Magnetic moments of Cs2Mn2O3 (P21/c)

The starting structure is that of K2Mn2O3 (P21/c), with K replaced by Cs.

VASP relaxed the atoms and the lattice in PBE+U, with PBE PAW potentials (O, Mn_pv, Cs_sv), a 520 eV cutoff, Gaussian smearing of 0.05 eV, U = 3.9 eV on Mn d and 4×4×4 k-points along the computed cell's own vectors. r2SCAN was run once at that geometry, with no U, from the same starting spins. The spins are collinear and spin–orbit coupling is left out, so no moment has an orbital part. An atom's moment is the part within a sphere round it, so the atoms' moments needn't add up to the cell's. In a test, such moments on V to Ni lay typically 0.2 to 0.4 μB from measured ordered moments. In a test, a search of spin orders like the one below ended with antiparallel spins for three in four known antiferromagnets, and with parallel ones for seven in eight ferromagnets.

Computing times, on virtual CPUs of a shared Intel Xeon server
Method | k-points | Work | Runs | Total CPU time
PBE+U (VASP) | 4×4×4 | 1 cell of 14 atoms, relaxed | 8 | 2.8 h
r2SCAN (VASP) | 4×4×4 | 1 cell of 14 atoms, fixed geometry | 1 | 33 min
A total includes any relaxation, mostly from another method's geometry, and further runs for band edges, spin states, other properties or references, whose cells and meshes can differ.

The PBE+U formation energy is against the pure elements, each relaxed by the same method but with no U on Mn. It includes the fitted corrections of Wang et al. (2021) that the Materials Project uses: −0.687 eV for each O and −1.668 eV for each Mn. In a test on known compounds, such values lay typically 0.05 eV per atom from measured enthalpies, and over 0.18 in one case of ten. It doesn't show whether the crystal is stable against other compounds.

The crystal is monoclinic (P21/c). Its 14-atom cell in POSCAR format:
Cs2Mn2O3
1.0
6.2472 0 -0.0095
0 6.6599 0
-2.8334 0 6.494
O Mn Cs
6 4 4
Direct
0 0.5 0.5
0.4119 0.3534 0.3054
0.5881 0.8534 0.1946
0.5881 0.6466 0.6946
0 0 0
0.4119 0.1466 0.8054
0.6637 0.894 0.9259
0.6637 0.606 0.4259
0.3363 0.106 0.0741
0.3363 0.394 0.5741
0.1869 0.6232 0.9179
0.1869 0.8768 0.4179
0.8131 0.3768 0.0821
0.8131 0.1232 0.5821

Spin moments in μB, in the same order of atoms:
PBE+U: 0.00 −0.01 −0.01 0.01 0.00 0.01 4.54 −4.54 −4.54 4.54 0.00 0.00 0.00 0.00
r2SCAN: 0.00 −0.03 −0.03 0.03 0.00 0.03 4.40 −4.40 −4.40 4.40 0.00 0.00 0.00 0.00

Net spin moment of the 14-atom cell: PBE+U gives 0.00 μB, r2SCAN gives 0.00 μB
Formation energy: PBE+U gives −1.621 eV/atom
Volume: PBE+U gives 19.29 Å³ per atom

In PBE+U the state given has antiparallel spins that cancel, and a gap at the computed k-points. Its spins started with sizes of 5 μB on Mn. The crystal was first relaxed from a start with parallel spins, and two other patterns of signs were then tried at that geometry. The lower lay 41 meV per atom of Mn below the first state, so it was relaxed in its turn and is the one given. The first had parallel spins, with a net moment of 20.00 μB for this cell. An order that wasn't tried may lie lower. The relaxation kept the symmetry of the atoms and their starting spins. Any distortions of under 0.02 Å were then averaged out.